Relaxed structures: AgC2N3

Biaxial strain was applied to AgC2N3 in the (100) plane. Positive strain is tensile. The atoms and the rest of the lattice relaxed, so that the only stress is the imposed one.

AgC2N3 (Pnma), relaxed in r2SCAN (VASP):
{"group": "Pnma", "cell": {"a": 16.072, "b": 3.504, "c": 6.198}, "sites": [["Ag", "4c", 0.0818, 0.25, 0.1105], ["C", "4c", 0.0891, 0.75, 0.6164], ["C", "4c", 0.2249, 0.75, 0.4948], ["N", "4c", 0.032, 0.75, 0.7337], ["N", "4c", 0.1454, 0.75, 0.4696], ["N", "4c", 0.2023, 0.25, 0.9892]]}

AgC2N3 (Pnma), relaxed in PBEsol (Quantum ESPRESSO):
{"group": "Pnma", "cell": {"a": 15.822, "b": 3.528, "c": 6.456}, "sites": [["Ag", "4c", 0.0743, 0.25, 0.1123], ["C", "4c", 0.0928, 0.75, 0.6134], ["C", "4c", 0.2319, 0.75, 0.5], ["N", "4c", 0.0338, 0.75, 0.724], ["N", "4c", 0.1513, 0.75, 0.4759], ["N", "4c", 0.1937, 0.25, 0.9983]]}

AgC2N3 (Pnma), -2.4% biaxial strain in the (100) plane, relaxed in r2SCAN (VASP):
{"group": "Pnma", "cell": {"a": 16.329, "b": 3.419, "c": 6.051}, "sites": [["Ag", "4c", 0.0854, 0.25, 0.1176], ["C", "4c", 0.0882, 0.75, 0.6258], ["C", "4c", 0.2232, 0.75, 0.507], ["N", "4c", 0.0305, 0.75, 0.7409], ["N", "4c", 0.1451, 0.75, 0.48], ["N", "4c", 0.2051, 0.25, 0.0003]]}

AgC2N3 (Pnma), -2.4% biaxial strain in the (100) plane, relaxed in PBEsol (Quantum ESPRESSO):
{"group": "Pnma", "cell": {"a": 16.085, "b": 3.444, "c": 6.299}, "sites": [["Ag", "4c", 0.0805, 0.25, 0.1199], ["C", "4c", 0.09, 0.75, 0.6229], ["C", "4c", 0.2281, 0.75, 0.5114], ["N", "4c", 0.0308, 0.75, 0.7324], ["N", "4c", 0.1489, 0.75, 0.4856], ["N", "4c", 0.1988, 0.25, 0.0087]]}

AgC2N3 (Pnma), -1.2% biaxial strain in the (100) plane, relaxed in r2SCAN (VASP):
{"group": "Pnma", "cell": {"a": 16.193, "b": 3.461, "c": 6.125}, "sites": [["Ag", "4c", 0.0836, 0.25, 0.1134], ["C", "4c", 0.0886, 0.75, 0.6206], ["C", "4c", 0.224, 0.75, 0.4999], ["N", "4c", 0.0313, 0.75, 0.7372], ["N", "4c", 0.1451, 0.75, 0.4739], ["N", "4c", 0.2037, 0.25, 0.9936]]}

AgC2N3 (Pnma), -1.2% biaxial strain in the (100) plane, relaxed in PBEsol (Quantum ESPRESSO):
{"group": "Pnma", "cell": {"a": 15.891, "b": 3.486, "c": 6.376}, "sites": [["Ag", "4c", 0.0758, 0.25, 0.1129], ["C", "4c", 0.0921, 0.75, 0.6144], ["C", "4c", 0.231, 0.75, 0.5006], ["N", "4c", 0.0331, 0.75, 0.7254], ["N", "4c", 0.1507, 0.75, 0.476], ["N", "4c", 0.195, 0.25, 0.9984]]}

AgC2N3 (Pnma), +1.2% biaxial strain in the (100) plane, relaxed in r2SCAN (VASP):
{"group": "Pnma", "cell": {"a": 15.984, "b": 3.545, "c": 6.274}, "sites": [["Ag", "4c", 0.081, 0.25, 0.11], ["C", "4c", 0.0892, 0.75, 0.6148], ["C", "4c", 0.2253, 0.75, 0.4933], ["N", "4c", 0.0321, 0.75, 0.7318], ["N", "4c", 0.1454, 0.75, 0.4686], ["N", "4c", 0.2014, 0.25, 0.988]]}

AgC2N3 (Pnma), +1.2% biaxial strain in the (100) plane, relaxed in PBEsol (Quantum ESPRESSO):
{"group": "Pnma", "cell": {"a": 15.692, "b": 3.571, "c": 6.531}, "sites": [["Ag", "4c", 0.0722, 0.25, 0.1097], ["C", "4c", 0.0934, 0.75, 0.6094], ["C", "4c", 0.2331, 0.75, 0.495], ["N", "4c", 0.0347, 0.75, 0.7208], ["N", "4c", 0.1518, 0.75, 0.4716], ["N", "4c", 0.1919, 0.25, 0.9936]]}

AgC2N3 (Pnma), +2.4% biaxial strain in the (100) plane, relaxed in r2SCAN (VASP):
{"group": "Pnma", "cell": {"a": 15.876, "b": 3.587, "c": 6.348}, "sites": [["Ag", "4c", 0.0792, 0.25, 0.1079], ["C", "4c", 0.0897, 0.75, 0.6112], ["C", "4c", 0.2262, 0.75, 0.4896], ["N", "4c", 0.0328, 0.75, 0.7285], ["N", "4c", 0.1457, 0.75, 0.4653], ["N", "4c", 0.2001, 0.25, 0.9852]]}

AgC2N3 (Pnma), +2.4% biaxial strain in the (100) plane, relaxed in PBEsol (Quantum ESPRESSO):
{"group": "Pnma", "cell": {"a": 15.627, "b": 3.613, "c": 6.609}, "sites": [["Ag", "4c", 0.0711, 0.25, 0.1096], ["C", "4c", 0.0938, 0.75, 0.6088], ["C", "4c", 0.2338, 0.75, 0.4947], ["N", "4c", 0.0352, 0.75, 0.72], ["N", "4c", 0.1521, 0.75, 0.4718], ["N", "4c", 0.1909, 0.25, 0.9934]]}

AgC2N3 (Pnma), +2.4% biaxial strain in the (100) plane, other dimensions held, relaxed in r2SCAN (VASP):
{"group": "Pnma", "cell": {"a": 16.079, "b": 3.587, "c": 6.348}, "sites": [["Ag", "4c", 0.082, 0.25, 0.1159], ["C", "4c", 0.089, 0.75, 0.6211], ["C", "4c", 0.2249, 0.75, 0.5042], ["N", "4c", 0.0318, 0.75, 0.7354], ["N", "4c", 0.1455, 0.75, 0.4782], ["N", "4c", 0.2023, 0.25, 0.0008]]}

AgC2N3 (Pnma), +2.4% biaxial strain in the (100) plane, other dimensions held, relaxed in PBEsol (Quantum ESPRESSO):
{"group": "Pnma", "cell": {"a": 15.803, "b": 3.613, "c": 6.609}, "sites": [["Ag", "4c", 0.0743, 0.25, 0.1153], ["C", "4c", 0.0928, 0.75, 0.617], ["C", "4c", 0.232, 0.75, 0.506], ["N", "4c", 0.034, 0.75, 0.7259], ["N", "4c", 0.1513, 0.75, 0.4824], ["N", "4c", 0.1935, 0.25, 0.0048]]}
